Tetragonal NaLaTa2O6 from first principles

NaLaTa2O6 was modelled from KLaTa2O6 (P4/mmm; itself made from BaTiO3 by substitution) by replacing K by Na.

How was it computed?
We optimised the atoms and lattice with plane-wave PBEsol in VASP, keeping the symmetry. For comparison we relaxed it with the machine-learned potential SevenNet-l3i5.

Computing times, on virtual CPUs of a shared server
Method | k-points | One run
PBEsol (VASP) | 7×7×4 | 2.4 min on 1 CPU
r2SCAN (VASP) | 7×7×4 | 3.1 min on 2 CPUs
SevenNet-l3i5 | n/a | under 1 s on 1 CPU
One run is the wall time to compute the 10-atom cell from scratch, at fixed geometry with those k-points, plus any analysis of its bands, orbitals and charges, which differs between methods.

A machine-learned potential finds that this structure, once disturbed, distorts and gains at least 10 meV per atom. The density of states is a broadened average over interpolated bands, and can be 20% or more from the value at the Fermi level itself.

Where are the atoms?
data_NaLaTa2O6
_symmetry_space_group_name_H-M 'P4/mmm'
_symmetry_Int_Tables_number 123
_cell_length_a 4.005
_cell_length_b 4.005
_cell_length_c 7.969
_cell_angle_alpha 90
_cell_angle_beta 90
_cell_angle_gamma 90
loop_
_atom_site_label
_atom_site_fract_x
_atom_site_fract_y
_atom_site_fract_z
O1 0 0 0
O2 0 0.5 0.2641
O3 0 0 0.5
Na1 0.5 0.5 0
La1 0.5 0.5 0.5
Ta1 0 0 0.2473

What does the calculation predict?
Property | PBEsol | SevenNet-l3i5
Formation energy (eV/atom) | −2.852 | −2.755
Volume per atom (Å³) | 12.78 | 13.21
Bulk modulus (GPa) | n/a | 187
Density of states at E_F (states/eV per atom) | 0.27 | n/a

It has no band gap in PBEsol, and the states at the Fermi level are mainly Ta d.

What is known of its stability?
At 0 K, SevenNet-l3i5 finds it unstable, with imaginary vibration in a supercell of 40 atoms (down to 132i cm⁻¹).